Relaxed structures: Ga5Al3P4As4

Biaxial strain was applied to Ga5Al3P4As4 in the (10-10) plane. Positive strain is tensile. Indices refer to the conventional cell of the ordered crystal (R3m). The atoms and the rest of the lattice relaxed, so that the only stress is the imposed one.

Ga5Al3P4As4 (R3m), -1% biaxial strain in the (10-10) plane, relaxed in PBEsol (VASP):
{"group": "Cm", "cell": {"a": 6.853, "b": 3.892, "c": 25.535, "beta": 95.43}, "sites": [["Al", "2a", 0.0017, 0.5, 0.5037], ["Al", "2a", 0.2496, 0, 0.7467], ["Al", "2a", 0.4998, 0.5, 0.9968], ["As", "2a", 0.0948, 0, 0.2865], ["As", "2a", 0.2187, 0.5, 0.1583], ["As", "2a", 0.3427, 0, 0.0298], ["As", "2a", 0.4666, 0.5, 0.9009], ["Ga", "2a", 0.1235, 0.5, 0.8677], ["Ga", "2a", 0.1277, 0, 0.3822], ["Ga", "2a", 0.2518, 0.5, 0.2538], ["Ga", "2a", 0.3755, 0.5, 0.625], ["Ga", "2a", 0.3757, 0, 0.1255], ["P", "2a", 0.0912, 0.5, 0.7754], ["P", "2a", 0.2175, 0, 0.6541], ["P", "2a", 0.3434, 0.5, 0.5325], ["P", "2a", 0.4697, 0, 0.4111]]}

Ga5Al3P4As4 (R3m), +1% biaxial strain in the (10-10) plane, relaxed in PBEsol (VASP):
{"group": "Cm", "cell": {"a": 6.768, "b": 3.971, "c": 26.021, "beta": 94.69}, "sites": [["Al", "2a", 0.0017, 0, 0.0035], ["Al", "2a", 0.2515, 0.5, 0.2536], ["Al", "2a", 0.4996, 0, 0.4966], ["As", "2a", 0.032, 0, 0.0989], ["As", "2a", 0.1558, 0.5, 0.9699], ["As", "2a", 0.2799, 0, 0.8415], ["As", "2a", 0.4041, 0.5, 0.7132], ["Ga", "2a", 0.1255, 0, 0.3753], ["Ga", "2a", 0.1255, 0.5, 0.8748], ["Ga", "2a", 0.2498, 0, 0.7465], ["Ga", "2a", 0.3737, 0.5, 0.6181], ["Ga", "2a", 0.3777, 0, 0.1326], ["P", "2a", 0.0295, 0.5, 0.5886], ["P", "2a", 0.1552, 0, 0.4671], ["P", "2a", 0.2813, 0.5, 0.3456], ["P", "2a", 0.4072, 0, 0.2242]]}

Ga5Al3P4As4 (R3m), +2% biaxial strain in the (10-10) plane, relaxed in PBEsol (VASP):
{"group": "Cm", "cell": {"a": 6.728, "b": 4.01, "c": 26.265, "beta": 94.33}, "sites": [["Al", "2a", 0.2478, 0, 0.7462], ["Al", "2a", 0.4976, 0.5, 0.9964], ["Al", "2a", 0.4998, 0, 0.5033], ["As", "2a", 0.0965, 0, 0.2869], ["As", "2a", 0.2209, 0.5, 0.1586], ["As", "2a", 0.3449, 0, 0.0302], ["As", "2a", 0.4685, 0.5, 0.9012], ["Ga", "2a", 0.1215, 0.5, 0.8673], ["Ga", "2a", 0.1257, 0, 0.3818], ["Ga", "2a", 0.2497, 0.5, 0.2534], ["Ga", "2a", 0.374, 0, 0.1251], ["Ga", "2a", 0.3741, 0.5, 0.6245], ["P", "2a", 0.0934, 0.5, 0.7759], ["P", "2a", 0.2192, 0, 0.6545], ["P", "2a", 0.3454, 0.5, 0.533], ["P", "2a", 0.4709, 0, 0.4116]]}

Ga5Al3P4As4 (R3m), +2% biaxial strain in the (10-10) plane, other dimensions held, relaxed in PBEsol (VASP):
{"group": "Cm", "cell": {"a": 6.809, "b": 4.01, "c": 26.29, "beta": 94.95}, "sites": [["Al", "2a", 0.0001, 0.5, 0.4966], ["Al", "2a", 0.0021, 0, 0.0035], ["Al", "2a", 0.252, 0.5, 0.2537], ["As", "2a", 0.0316, 0, 0.0989], ["As", "2a", 0.1555, 0.5, 0.97], ["As", "2a", 0.2794, 0, 0.8415], ["As", "2a", 0.4036, 0.5, 0.7132], ["Ga", "2a", 0.1256, 0.5, 0.8748], ["Ga", "2a", 0.1259, 0, 0.3754], ["Ga", "2a", 0.2498, 0, 0.7465], ["Ga", "2a", 0.3738, 0.5, 0.6181], ["Ga", "2a", 0.3781, 0, 0.1326], ["P", "2a", 0.0292, 0.5, 0.5884], ["P", "2a", 0.1552, 0, 0.4671], ["P", "2a", 0.2812, 0.5, 0.3455], ["P", "2a", 0.4071, 0, 0.2242]]}
